Computed properties of Al3In2P4Sb (P1)

Al3In2P4Sb was derived from In5As4Sb (I-4; itself made from InAs by substitution) by replacing As by P, then replacing 60% of the In by Al in an ordered pattern.

Method
We optimised the atoms and lattice with plane-wave HSE06 in our DFT code. For comparison we relaxed it with r2SCAN (our DFT code) and the machine-learned potential PET-MAD-S 1.6.

Computing times, on virtual CPUs of a shared AMD EPYC server
Method | k-points | One run
HSE06 (our DFT code) | 3×3×3 | 1.8 min on 1 CPU
r2SCAN (our DFT code) | 5×5×5 | 2.4 min on 1 CPU
SCAN (GPAW) | 5×5×5 | not given
v2-sregTM (VASP) | 5×5×5 | not given
HISS (our DFT code) | 3×3×3 | 1.7 min on 1 CPU
G0W0@PBE (ABINIT) | 2×2×2 | not given
evGW0@r2SCAN (VASP) | 3×3×3 | not given
PET-MAD-S 1.6 | n/a | under 1 s on 1 CPU
One run is the wall time to compute the 10-atom cell from scratch, at fixed geometry with those k-points, plus any analysis of its bands, orbitals and charges, which differs between methods. Semilocal runs correct the energies, forces and stresses of HSE06 (our DFT code) and HISS (our DFT code) for a coarse k-mesh, and a single run's time leaves them out.

Spin-orbit coupling is left out of the properties listed below, though the crystal holds Sb. The formation energy's elemental references include orthorhombic P. The HSE06 k-mesh is coarse, which can put its gap about 0.05 eV off.

Structure
The crystal is triclinic (P1). Its primitive cell in fractional coordinates:
a, b, c = 7.063, 7.039, 7.076 Å; α, β, γ = 99.87°, 99.57°, 131.6°
P 0.871 0.5616 0.8998
P 0.6383 0.9511 0.0839
P 0.0237 0.1196 0.7077
P 0.458 0.3451 0.306
Al 0.3104 0.9152 0.1777
Al 0.7313 0.1304 0.8188
Al 0.8732 0.6854 0.6062
In 0.0835 0.27 0.4
In 0.5011 0.4964 0.998
Sb 0.2595 0.7752 0.5019

Properties
Band gap (eV): HSE06 gives 2.12, r2SCAN gives 1.80
Formation energy (eV/atom): HSE06 gives −0.482, r2SCAN gives −0.501, PET-MAD-S 1.6 gives −0.483
Volume per atom (Å³): HSE06 gives 23.98, r2SCAN gives 24.04, PET-MAD-S 1.6 gives 24.06
Bulk modulus (GPa): PET-MAD-S 1.6 gives 66

In HSE06 the gap is indirect. The self-consistent evGW0@r2SCAN in the program VASP gives a band gap of 2.13 eV. PBEsol in our DFT code disagrees on the formation energy, giving −0.340 eV/atom. The tight-binding model GFN1-xTB has no result, as it failed a test of convergence.

Stability
At 0 K, HSE06 finds no imaginary vibration at the zone centre. Its HSE06 energy of mixing from In5P4Sb and Al5P4Sb in the I-4 structure is +5 meV/atom.